Relaxed structures: Ge3Sb2Se3Te3

In Ge3Sb2Se3Te3, every Sb atom was replaced by Sc or Bi. Each began in the structure of Ge3Sb2Se3Te3, and the atoms and the lattice relaxed within its symmetry.

Ge3Sb2Se3Te3 (R3m), relaxed in rev-vdW-DF2 (VASP):
{"group": "R3m", "cell": {"a": 4.107, "c": 61.613}, "sites": [["Ge", "3a", 0, 0, 0.2653], ["Ge", "3a", 0, 0, 0.3522], ["Ge", "3a", 0, 0, 0.5441], ["Sb", "3a", 0, 0, 0.0847], ["Sb", "3a", 0, 0, 0.8193], ["Se", "3a", 0, 0, 0.1783], ["Se", "3a", 0, 0, 0.619], ["Se", "3a", 0, 0, 0.898], ["Te", "3a", 0, 0, 0.4531], ["Te", "3a", 0, 0, 0.722], ["Te", "3a", 0, 0, 0.9951]]}

Ge3Sc2Se3Te3 (R3m), unstable to distortion according to a learned potential, relaxed in rev-vdW-DF2 (VASP):
{"group": "R3m", "cell": {"a": 3.962, "c": 63.347}, "sites": [["Ge", "3a", 0, 0, 0.458], ["Ge", "3a", 0, 0, 0.6446], ["Ge", "3a", 0, 0, 0.7347], ["Sc", "3a", 0, 0, 0.1848], ["Sc", "3a", 0, 0, 0.9113], ["Se", "3a", 0, 0, 0.1035], ["Se", "3a", 0, 0, 0.3807], ["Se", "3a", 0, 0, 0.8299], ["Te", "3a", 0, 0, 0.0021], ["Te", "3a", 0, 0, 0.2711], ["Te", "3a", 0, 0, 0.5481]]}

Ge3Bi2Se3Te3 (R3m), relaxed in rev-vdW-DF2 (VASP):
{"group": "R3m", "cell": {"a": 4.147, "c": 62.154}, "sites": [["Bi", "3a", 0, 0, 0.0833], ["Bi", "3a", 0, 0, 0.8202], ["Ge", "3a", 0, 0, 0.2658], ["Ge", "3a", 0, 0, 0.3508], ["Ge", "3a", 0, 0, 0.5456], ["Se", "3a", 0, 0, 0.1802], ["Se", "3a", 0, 0, 0.619], ["Se", "3a", 0, 0, 0.8991], ["Te", "3a", 0, 0, 0.4529], ["Te", "3a", 0, 0, 0.7198], ["Te", "3a", 0, 0, 0.9942]]}
